Computed properties of Pb2ZnO3 (P4mm)

This crystal was modelled from Sn2ZnO3 (P4mm; itself made from SnO by substitution) by replacing Sn by Pb.

How was it computed?
We optimised the atoms and lattice with plane-wave rev-vdW-DF2 in VASP, keeping the symmetry. We then ran the hybrid HSE06@PBE (GPAW) on the result.

Computing times, on virtual CPUs of a shared server
Method | k-points | One run
rev-vdW-DF2 (VASP) | 9×9×3 | not given
HSE06@PBE (GPAW) | 5×5×2 | 9.1 min on 8 CPUs
One run is the wall time to compute the 12-atom cell from scratch, at fixed geometry with those k-points, plus any analysis of its bands, orbitals and charges, which differs between methods.

Spin-orbit coupling is left out of the properties listed below, though the crystal holds Pb.

Where are the atoms?
Tetragonal, P4mm (No. 99), with a = 4.006 Å, c = 13.413 Å
O 2c (0, 1/2, 0.9679), 2c (0, 1/2, 0.3433), 2c (0, 1/2, 0.6549)
Zn 1b (1/2, 1/2, 0.6268), 1b (1/2, 1/2, 0.9411)
Pb 1a (0, 0, 0.0599), 1b (1/2, 1/2, 0.2562), 1a (0, 0, 0.4359), 1a (0, 0, 0.7477)

Zn has 4 O at 2.04 Å; Pb has 4 O at 2.32 to 2.36 Å.

What does the calculation predict?
Method | Band gap (eV) | Formation energy (eV/atom) | Volume per atom (Å³)
rev-vdW-DF2 | 1.50 | −1.198 | 17.94
HSE06@PBE | 2.49 | n/a | n/a

In rev-vdW-DF2 the gap is indirect; the valence edge is mainly O p. mBJ in the program VASP has no result, as it failed a test of convergence.